Orthorhombic MgCdCu4O6 from first principles

MgCdCu4O6 was derived from MgCu2O3 (Pmmn) by replacing 50% of the Mg by Cd in an ordered pattern.

Our DFT code relaxed the cell in r2SCAN, with our DFT code's soft PAW datasets, plane waves to 500 eV, Gaussian smearing of 0.1 eV. A copy was also relaxed with the hybrid HSE06 (our DFT code) and PBEsol (our DFT code).

Computing times, on virtual CPUs of a shared AMD EPYC server
Method | k-points | One run
r2SCAN (our DFT code) | 8×3×10 | 97 s on 1 CPU
PBEsol (our DFT code) | 8×3×10 | 64 s on 1 CPU
r2SCAN (our DFT code, second run) | 8×3×10 | 63 s on 1 CPU
HSE03 (our DFT code) | 8×3×10 | 87 s on 6 CPUs
HSE06 (our DFT code) | 8×3×10 | 2 min on 6 CPUs
PBEsol+DMFT (w2dynamics) | 10×10×4 | not given
One run is the wall time to compute the 12-atom cell from scratch, at fixed geometry with those k-points, plus any analysis of its bands, orbitals and charges, which differs between methods. DMFT's k-points and times are for primitive cells, which can have fewer atoms, and one run covers its bands and all the iterations of its loop.

HSE06 tends to make a metal's bands too wide and its moments too large, so a GGA is often nearer to measurement. The density of states is a broadened average over interpolated bands, and can be 20% or more from the value at the Fermi level itself. A review of the runs doubts the band gap and density of states from r2SCAN (our DFT code), PBEsol (our DFT code), r2SCAN (our DFT code, second run), HSE03 (our DFT code) and HSE06 (our DFT code), as a missing or small moment may come from starting with too little spin, or none.

{"space_group": "Pmm2 (No. 25)", "abc_angstrom": [3.996, 9.767, 3.311], "angles": [90, 90, 90], "sites": [["O", "1b", 0, 0.5, 0.5063], ["O", "1c", 0.5, 0, 0.6069], ["O", "2g", 0, 0.1795, 0.867], ["O", "2h", 0.5, 0.3537, 0.0999], ["Cd", "1a", 0, 0, 0.3196], ["Mg", "1d", 0.5, 0.5, 0.615], ["Cu", "2g", 0, 0.3461, 0.161], ["Cu", "2h", 0.5, 0.1757, 0.8482]]}

Formation energy (eV/atom): r2SCAN gives −1.129, HSE06 gives −0.873, PBEsol gives −0.989
Volume per atom (Å³): r2SCAN gives 10.77, HSE06 gives 10.91, PBEsol gives 10.75
Bulk modulus (GPa): HSE06 gives 94, PBEsol gives 91
Density of states within 0.4 eV of E_F (states/eV per atom): r2SCAN gives 0.32, HSE06 gives 0.22, PBEsol gives 0.32

It has no band gap in r2SCAN, and the states at the Fermi level are mainly Cu d and O p. It has none in HSE03 or HSE06 either. TM in the program VASP has no result, as its relaxation didn't settle in 14 steps. Dynamical mean-field theory (PBEsol+DMFT in w2dynamics; U = 9.4 eV and J = 0.98 eV on Cu d; a static U of 8 eV on O p) describes the paramagnet at 600 K. Such results depend on U and J, and a gap is typically 0.6 eV off. The paramagnet is an insulator, whose states are 56% Cu d just below the gap and 79% just above. It has a gap of about 2.2 eV and unscreened d moments of up to 0.8 μB.

At 0 K, r2SCAN finds no imaginary vibration at the zone centre. Its r2SCAN energy of mixing from MgCu2O3 and CdCu2O3 in the Pmmn structure is +7 meV/atom.